Crystal record: PbWO3 (Pm-3m)

This crystal was built from BaMoO3 (Pm-3m) by replacing Mo by W, then replacing Ba by Pb.

Method
r2SCAN: meta-GGA DFT (our DFT code), gave the structure
HSE06: hybrid DFT (our DFT code), relaxed for itself
PBEsol: plane-wave DFT (our DFT code), relaxed for itself

Computing times, on virtual CPUs of a shared AMD EPYC server
Method | k-points | One run
r2SCAN (our DFT code) | 10×10×10 | 20 s on 1 CPU
r2SCAN (VASP) | 10×10×10 | not given
PBEsol (our DFT code) | 10×10×10 | 13 s on 1 CPU
TPSS (VASP) | 10×10×10 | not given
HSE12 (our DFT code) | 10×10×10 | 27 s on 6 CPUs
HSE06 (our DFT code) | 10×10×10 | 25 s on 6 CPUs
RPA@r2SCAN (VASP) | n/a | not given
One run is the wall time to compute the 5-atom cell from scratch, at fixed geometry with those k-points, plus any analysis of its bands, orbitals and charges, which differs between methods. The RPA's time for a cell covers about twenty starts of its program, on the primitive cell and several k-meshes, which count as one run.

HSE06 tends to make a metal's bands too wide and its moments too large, so a GGA is often nearer to measurement. The density of states is a broadened average over interpolated bands, and can be 20% or more from the value at the Fermi level itself.

Structure
data_PbWO3
_symmetry_space_group_name_H-M 'Pm-3m'
_symmetry_Int_Tables_number 221
_cell_length_a 4.001
_cell_length_b 4.001
_cell_length_c 4.001
_cell_angle_alpha 90
_cell_angle_beta 90
_cell_angle_gamma 90
loop_
_atom_site_label
_atom_site_fract_x
_atom_site_fract_y
_atom_site_fract_z
O1 0 0.5 0.5
W1 0.5 0.5 0.5
Pb1 0 0 0

Stability
At 0 K, r2SCAN finds no imaginary vibration at the zone centre, though the machine-learned potential PET-MAD-S 1.6 finds it unstable, with imaginary vibration in a supercell of 40 atoms (down to 43i cm⁻¹). The RPA's numerical error is about 5 meV per atom in a crystal with a clear gap and 15 in one without, or at times three times that, so it doesn't resolve smaller differences. In RPA@r2SCAN (VASP), at the r2SCAN geometry, this crystal's formation energy from the elements is −1.602 eV/atom.

Properties
Formation energy (eV/atom): r2SCAN gives −1.639, HSE06 gives −1.370, PBEsol gives −1.586
Volume per atom (Å³): r2SCAN gives 12.81, HSE06 gives 12.69, PBEsol gives 12.65
Bulk modulus (GPa): HSE06 gives 223, PBEsol gives 220
Density of states at E_F (states/eV per atom): r2SCAN gives 0.41, HSE06 gives 0.34, PBEsol gives 0.40
Shear modulus (GPa): PBEsol gives 41
Debye temperature from elasticity (K): PBEsol gives 273

It has no band gap in r2SCAN, and the states at the Fermi level are mainly W d. It has none in HSE12 or HSE06 either. The machine-learned potential PET-MAD-S 1.6 disagrees on the shear modulus, giving 58 GPa.